Relaxed structures: Al2BP3

One point defect at a time was put into Al2BP3: B vacancy (site 2 of 2); Al vacancy (site 2 of 4); Al-on-P antisite (site 2 of 6). The perfect cell has 72 atoms. Its lattice was held, and the atoms relaxed.

Al2BP3 (Cm), relaxed in r2SCAN:
{"group": "Cm", "cell": {"a": 18.905, "b": 3.622, "c": 6.411, "beta": 108.39}, "sites": [["Al", "2a", 0.0009, 0, 0.019], ["Al", "2a", 0.1686, 0, 0.8335], ["Al", "2a", 0.3316, 0, 0.6647], ["Al", "2a", 0.4997, 0, 0.4862], ["B", "2a", 0.1723, 0.5, 0.3308], ["B", "2a", 0.3286, 0.5, 0.1741], ["P", "2a", 0.1318, 0.5, 0.588], ["P", "2a", 0.1323, 0, 0.1596], ["P", "2a", 0.2841, 0.5, 0.4245], ["P", "2a", 0.298, 0, 0.9948], ["P", "2a", 0.4401, 0.5, 0.2818], ["P", "2a", 0.4621, 0, 0.7929]]}

Al2BP3 (Cm), relaxed in PBEsol:
{"group": "Cm", "cell": {"a": 18.849, "b": 3.6, "c": 6.396, "beta": 108.32}, "sites": [["Al", "2a", 0.0002, 0.5, 0.4849], ["Al", "2a", 0.0011, 0, 0.022], ["Al", "2a", 0.1681, 0, 0.8332], ["Al", "2a", 0.3318, 0, 0.6655], ["B", "2a", 0.1726, 0.5, 0.3296], ["B", "2a", 0.3278, 0.5, 0.1732], ["P", "2a", 0.1322, 0.5, 0.5851], ["P", "2a", 0.1328, 0, 0.1621], ["P", "2a", 0.2839, 0.5, 0.4231], ["P", "2a", 0.298, 0, 0.9967], ["P", "2a", 0.4387, 0.5, 0.2816], ["P", "2a", 0.4628, 0, 0.7931]]}

A neutral B vacancy (site 2 of 2) in Al2BP3 (Cm), 72-atom cell, spin-polarized, relaxed in r2SCAN:
71
Lattice="0 10.8645 0 9.6024 5.4323 -0.1239 4.4235 0 -12.0348" pbc="T T T"
Al 10.83 3.678 -12.097
Al 10.83 10.808 -12.097
B 7.706 5.436 -12.006
B 7.706 9.05 -12.006
B 7.746 12.675 -12
P 6.755 3.614 -11.446
P 6.732 7.243 -11.434
P 12.998 7.243 -11.372
P 6.755 10.872 -11.446
P 13.046 10.866 -11.338
P 9.607 12.675 -11.256
P 13.046 14.485 -11.338
P 9.553 5.454 -11.218
P 9.553 9.032 -11.218
B 9.654 5.443 -9.201
B 9.654 9.043 -9.201
B 9.689 12.675 -9.218
Al 6.551 3.624 -9.058
Al 12.836 7.243 -9.093
Al 6.551 10.862 -9.058
Al 6.548 7.243 -9.046
Al 3.293 5.428 -8.933
Al 3.293 9.058 -8.933
P 8.822 3.631 -8.509
P 11.537 5.424 -8.526
P 8.812 7.243 -8.473
P 11.537 9.062 -8.526
P 8.822 10.855 -8.509
P 11.563 12.675 -8.534
P 5.414 1.811 -8.076
P 5.47 5.431 -7.996
P 5.47 9.055 -7.996
Al 2.256 3.641 -6.099
Al 8.593 3.666 -6.128
Al 2.254 7.243 -6.111
Al 8.588 7.243 -6.1
Al 2.256 10.845 -6.099
Al 8.593 10.82 -6.128
B 5.431 12.675 -6.054
B 5.499 5.437 -5.974
B 5.499 9.049 -5.974
P 7.317 12.675 -5.55
P 4.522 3.626 -5.43
P 4.517 7.243 -5.42
P 4.522 10.86 -5.43
P 10.804 7.243 -5.336
P 10.777 10.88 -5.301
P 10.777 14.47 -5.301
P 7.353 5.449 -5.204
P 7.353 9.037 -5.204
B 7.477 5.516 -3.167
B 7.477 8.97 -3.167
Al 4.39 3.647 -3.036
Al 4.334 7.243 -3.03
Al 4.39 10.839 -3.036
Al 10.579 10.954 -3.004
Al 10.579 14.397 -3.004
Al 1.153 1.811 -2.922
P 9.372 5.459 -2.521
P 6.614 7.243 -2.474
P 9.372 9.027 -2.521
P 9.066 12.675 -2.513
P 6.611 3.908 -2.395
P 6.611 10.578 -2.395
P 3.34 1.811 -1.989
P 3.214 5.443 -1.993
P 3.214 9.043 -1.993
Al 0.056 7.243 -0.154
Al 0.071 3.617 -0.099
Al 6.369 7.243 -0.099
Al 0.071 10.869 -0.099

A neutral B vacancy (site 2 of 2) in Al2BP3 (Cm), 72-atom cell, spin-polarized, relaxed in PBEsol (doubtful):
71
Lattice="0 10.7985 0 9.582 5.3993 -0.1291 4.421 0 -12.0027" pbc="T T T"
Al 10.84 3.651 -12.084
Al 10.84 10.747 -12.084
B 7.708 5.397 -11.978
B 7.708 9.001 -11.978
B 7.75 12.598 -11.97
P 6.766 3.588 -11.437
P 6.758 7.199 -11.418
P 6.766 10.81 -11.437
P 12.971 7.199 -11.344
P 13.049 10.804 -11.298
P 13.049 14.392 -11.298
P 9.539 5.413 -11.194
P 9.539 8.985 -11.194
P 9.598 12.598 -11.227
B 9.624 5.398 -9.186
B 9.624 9 -9.186
B 9.659 12.598 -9.204
Al 12.81 7.199 -9.062
Al 6.534 3.59 -9.048
Al 6.537 7.199 -9.034
Al 6.534 10.808 -9.048
Al 3.299 5.393 -8.888
Al 3.299 9.005 -8.888
P 8.808 3.595 -8.491
P 11.487 5.386 -8.513
P 8.805 7.199 -8.474
P 11.487 9.012 -8.513
P 8.808 10.803 -8.491
P 11.521 12.598 -8.522
P 5.389 1.8 -8.043
P 5.471 5.395 -7.96
P 5.471 9.003 -7.96
Al 2.248 3.647 -6.082
Al 2.252 7.199 -6.096
Al 8.586 7.199 -6.104
Al 2.248 10.751 -6.082
Al 8.516 10.865 -6.107
B 5.446 12.598 -6.056
Al 8.516 14.331 -6.107
B 5.491 5.407 -5.953
B 5.491 8.991 -5.953
P 4.519 3.613 -5.442
P 4.522 7.199 -5.425
P 4.519 10.785 -5.442
P 10.796 7.199 -5.324
P 10.714 10.833 -5.271
P 10.714 14.364 -5.271
P 7.341 5.404 -5.207
P 7.341 8.994 -5.207
P 7.218 12.598 -5.238
B 7.469 5.476 -3.191
B 7.469 8.922 -3.191
Al 4.402 3.621 -3.05
Al 4.402 10.777 -3.05
Al 4.326 7.199 -3.038
Al 10.548 10.925 -2.969
Al 10.548 14.271 -2.969
Al 1.182 1.8 -2.907
P 9.348 5.424 -2.538
P 6.613 7.199 -2.498
P 9.348 8.974 -2.538
P 8.93 12.598 -2.489
P 6.654 3.833 -2.429
P 6.654 10.565 -2.429
P 3.36 1.8 -1.974
P 3.22 5.404 -1.982
P 3.22 8.995 -1.982
Al 0.098 7.199 -0.167
Al 0.082 3.592 -0.114
Al 6.357 7.199 -0.124
Al 0.082 10.806 -0.114

A neutral Al vacancy (site 2 of 4) in Al2BP3 (Cm), 72-atom cell, relaxed in r2SCAN:
71
Lattice="0 10.8645 0 9.6024 5.4323 -0.1239 4.4235 0 -12.0348" pbc="T T T"
Al 10.801 3.633 -12.103
Al 10.801 7.231 -12.103
Al 10.807 10.865 -12.101
B 7.644 5.432 -12.037
B 7.727 9.057 -11.938
B 7.727 12.672 -11.938
P 6.731 3.62 -11.418
P 6.731 7.245 -11.418
P 13.043 7.245 -11.41
P 13.039 10.865 -11.39
P 13.043 14.484 -11.41
P 9.531 5.432 -11.258
P 6.813 10.865 -11.286
P 9.593 9.059 -11.193
P 9.593 12.67 -11.193
B 9.671 5.432 -9.205
B 9.779 9.04 -9.158
B 9.779 12.689 -9.158
Al 3.377 1.759 -8.994
Al 6.589 3.616 -9.017
Al 3.359 5.432 -8.972
Al 6.589 7.249 -9.017
Al 3.377 9.106 -8.994
Al 6.731 10.865 -8.808
P 11.576 5.432 -8.574
P 11.678 9.005 -8.602
P 11.678 12.724 -8.602
P 8.86 3.608 -8.458
P 8.86 7.256 -8.458
P 9.095 10.865 -8.275
P 5.509 1.803 -7.954
P 5.509 5.432 -7.976
P 5.509 9.061 -7.954
Al 11.824 5.432 -6.26
Al 11.822 9.125 -6.301
Al 11.822 12.604 -6.301
Al 8.568 7.344 -6.069
Al 8.568 14.385 -6.069
P 10.317 10.865 -5.956
B 5.484 5.432 -5.941
B 5.445 9.072 -5.933
B 5.445 12.657 -5.933
P 4.47 3.67 -5.39
P 4.47 7.195 -5.39
P 10.804 7.281 -5.352
P 4.453 10.865 -5.396
P 10.804 14.448 -5.352
P 7.354 5.432 -5.192
P 7.265 9.152 -5.175
P 7.265 12.577 -5.175
Al 10.465 10.865 -3.439
B 7.446 5.432 -3.156
B 7.387 9.052 -3.187
B 7.387 12.677 -3.187
Al 10.669 7.248 -3.063
Al 10.669 14.481 -3.063
Al 4.293 3.641 -3.009
Al 4.293 7.223 -3.009
Al 4.3 10.865 -3.001
P 9.302 9.064 -2.602
P 9.302 12.665 -2.602
P 9.358 5.432 -2.512
P 6.565 3.64 -2.448
P 6.565 7.225 -2.448
P 6.561 10.865 -2.435
P 3.09 5.432 -2.1
P 3.233 1.811 -1.939
P 3.233 9.054 -1.939
Al 0.08 3.636 -0.165
Al 0.08 7.228 -0.165
Al 0.134 10.865 -0.08

A neutral Al vacancy (site 2 of 4) in Al2BP3 (Cm), 72-atom cell, relaxed in PBEsol:
71
Lattice="0 10.7985 0 9.582 5.3993 -0.1291 4.421 0 -12.0027" pbc="T T T"
Al 10.788 3.609 -12.077
Al 10.788 7.189 -12.077
Al 10.799 10.799 -12.067
B 7.635 5.399 -12.003
B 7.722 9.004 -11.89
B 7.722 12.593 -11.89
P 6.738 3.597 -11.394
P 6.738 7.202 -11.394
P 13.032 7.206 -11.389
P 13.033 10.799 -11.357
P 13.032 14.391 -11.389
P 9.507 5.399 -11.229
P 9.576 9.005 -11.15
P 6.821 10.799 -11.249
P 9.576 12.592 -11.15
B 9.64 5.399 -9.191
B 9.757 8.981 -9.134
B 9.757 12.616 -9.134
Al 3.387 1.743 -8.966
Al 6.577 3.594 -8.993
Al 6.577 7.205 -8.993
Al 3.387 9.056 -8.966
Al 3.364 5.399 -8.932
Al 6.737 10.799 -8.773
P 11.536 5.399 -8.58
P 11.648 8.945 -8.594
P 11.648 12.652 -8.594
P 8.855 3.587 -8.443
P 8.855 7.211 -8.443
P 9.101 10.799 -8.239
P 5.504 1.792 -7.912
P 5.507 5.399 -7.928
P 5.504 9.007 -7.912
Al 11.801 5.399 -6.269
Al 11.792 9.11 -6.294
Al 11.792 12.487 -6.294
Al 8.557 7.315 -6.05
P 10.186 10.799 -6.016
Al 8.557 14.282 -6.05
B 5.482 5.399 -5.912
B 5.424 9.014 -5.908
B 5.424 12.583 -5.908
P 4.47 3.652 -5.383
P 4.47 7.147 -5.383
P 4.446 10.799 -5.393
P 10.8 7.251 -5.338
P 10.8 14.346 -5.338
P 7.343 5.399 -5.174
P 7.245 9.132 -5.167
P 7.245 12.465 -5.167
Al 10.455 10.799 -3.47
B 7.425 5.399 -3.153
B 7.361 9.003 -3.186
B 7.361 12.594 -3.186
Al 4.28 3.619 -3.001
Al 4.28 7.18 -3.001
Al 4.285 10.799 -2.997
Al 1.075 1.803 -2.919
Al 1.075 8.995 -2.919
P 9.27 9.015 -2.628
P 9.27 12.582 -2.628
P 6.56 3.613 -2.457
P 9.323 5.399 -2.522
P 6.56 7.186 -2.457
P 6.554 10.799 -2.438
P 3.074 5.399 -2.079
P 3.23 1.799 -1.905
P 3.23 8.999 -1.905
Al 0.097 3.619 -0.188
Al 0.097 7.179 -0.188
Al 0.151 10.799 -0.091

A neutral Al-on-P antisite (site 2 of 6) in Al2BP3 (Cm), 72-atom cell, relaxed in r2SCAN:
72
Lattice="0 10.8645 0 9.6024 5.4323 -0.1239 4.4235 0 -12.0348" pbc="T T T"
Al 10.798 3.651 -12.09
Al 10.798 10.835 -12.09
B 7.705 5.435 -11.991
B 7.705 9.051 -11.991
B 7.705 12.675 -12.003
P 6.735 3.618 -11.439
P 6.756 7.243 -11.407
P 12.985 7.243 -11.41
P 6.735 10.868 -11.439
P 13.019 10.858 -11.343
P 9.577 12.675 -11.276
P 13.019 14.492 -11.343
P 9.558 5.452 -11.241
P 9.558 9.034 -11.241
B 9.69 12.675 -9.265
B 9.661 5.447 -9.228
B 9.661 9.039 -9.228
Al 12.857 7.243 -9.128
Al 6.539 3.599 -9.049
Al 6.553 7.243 -9.025
Al 6.539 10.887 -9.049
Al 3.292 5.418 -8.937
Al 3.292 9.068 -8.937
P 8.834 3.614 -8.564
P 11.536 5.436 -8.553
P 11.536 9.05 -8.553
P 8.834 10.872 -8.564
P 11.569 12.675 -8.558
P 8.815 7.243 -8.475
P 5.393 1.811 -8.038
P 5.472 5.417 -8.001
P 5.472 9.069 -8.001
Al 11.822 5.427 -6.256
Al 11.822 9.059 -6.256
Al 8.751 11.047 -6.234
Al 8.751 14.303 -6.234
B 5.285 1.811 -6.05
Al 2.354 7.243 -6.144
Al 8.566 7.243 -6.1
B 5.506 5.38 -5.984
B 5.506 9.106 -5.984
P 4.452 3.621 -5.429
P 4.592 7.243 -5.423
P 4.452 10.865 -5.429
P 10.77 7.243 -5.337
P 10.862 10.904 -5.317
P 10.862 14.447 -5.317
P 7.374 5.282 -5.239
P 7.374 9.204 -5.239
Al 7.084 12.675 -5.01
B 7.461 5.385 -3.198
B 7.461 9.101 -3.198
Al 10.663 7.243 -3.051
Al 4.329 3.62 -3.024
Al 4.341 7.243 -3.039
Al 4.329 10.866 -3.024
B 7.452 12.675 -2.954
Al 1.069 5.456 -2.903
Al 1.069 9.03 -2.903
P 9.344 5.418 -2.536
P 6.617 7.243 -2.528
P 9.344 9.068 -2.536
P 6.588 3.634 -2.402
P 6.588 10.852 -2.402
P 9.35 12.675 -2.435
P 3.237 1.811 -1.989
P 3.253 5.437 -1.982
P 3.253 9.049 -1.982
Al 0.058 3.625 -0.112
Al 6.362 7.243 -0.144
Al 0.058 10.861 -0.112
Al 0.09 7.243 -0.043

A neutral Al-on-P antisite (site 2 of 6) in Al2BP3 (Cm), 72-atom cell, relaxed in PBEsol:
72
Lattice="0 10.7985 0 9.582 5.3993 -0.1291 4.421 0 -12.0027" pbc="T T T"
Al 10.79 3.633 -12.057
Al 10.79 10.765 -12.057
B 7.698 5.4 -11.951
B 7.698 8.998 -11.951
B 7.7 12.598 -11.963
P 6.741 3.595 -11.42
P 6.766 7.199 -11.386
P 12.967 7.199 -11.388
P 6.741 10.803 -11.42
P 13.011 10.791 -11.307
P 13.011 14.405 -11.307
P 9.537 5.421 -11.208
P 9.537 8.977 -11.208
P 9.559 12.598 -11.247
B 9.66 12.598 -9.25
B 9.628 5.417 -9.209
B 9.628 8.981 -9.209
Al 12.832 7.199 -9.106
Al 6.524 3.578 -9.032
Al 6.538 7.199 -9.005
Al 6.524 10.82 -9.032
Al 3.293 5.384 -8.896
Al 3.293 9.014 -8.896
P 8.823 3.593 -8.556
P 11.492 5.403 -8.551
P 11.492 8.995 -8.551
P 8.823 10.805 -8.556
P 11.526 12.598 -8.557
P 8.805 7.199 -8.46
P 5.381 1.8 -8.004
P 5.466 5.383 -7.959
P 5.466 9.015 -7.959
Al 11.801 5.391 -6.261
Al 11.801 9.007 -6.261
Al 8.74 11.005 -6.221
Al 8.74 14.192 -6.221
Al 2.369 7.199 -6.146
Al 8.551 7.199 -6.083
B 5.261 1.8 -6.037
B 5.505 5.347 -5.958
B 5.505 9.051 -5.958
P 4.454 3.6 -5.427
P 4.606 7.199 -5.419
P 4.454 10.798 -5.427
P 10.759 7.199 -5.32
P 10.854 10.844 -5.297
P 10.854 14.353 -5.297
P 7.36 5.236 -5.225
P 7.36 9.162 -5.225
Al 7.057 12.598 -4.985
B 7.435 5.351 -3.202
B 7.435 9.047 -3.202
Al 4.317 3.595 -3.024
Al 4.326 7.199 -3.038
Al 10.646 7.199 -3.034
Al 4.317 10.803 -3.024
Al 1.075 5.423 -2.881
Al 1.075 8.975 -2.881
B 7.426 12.598 -2.929
P 9.306 5.384 -2.55
P 9.306 9.014 -2.55
P 6.611 7.199 -2.546
P 6.58 3.613 -2.405
P 6.58 10.785 -2.405
P 9.316 12.598 -2.441
P 3.231 1.8 -1.964
P 3.251 5.403 -1.957
P 3.251 8.995 -1.957
Al 6.347 7.199 -0.16
Al 0.069 3.604 -0.128
Al 0.069 10.794 -0.128
Al 0.105 7.199 -0.05
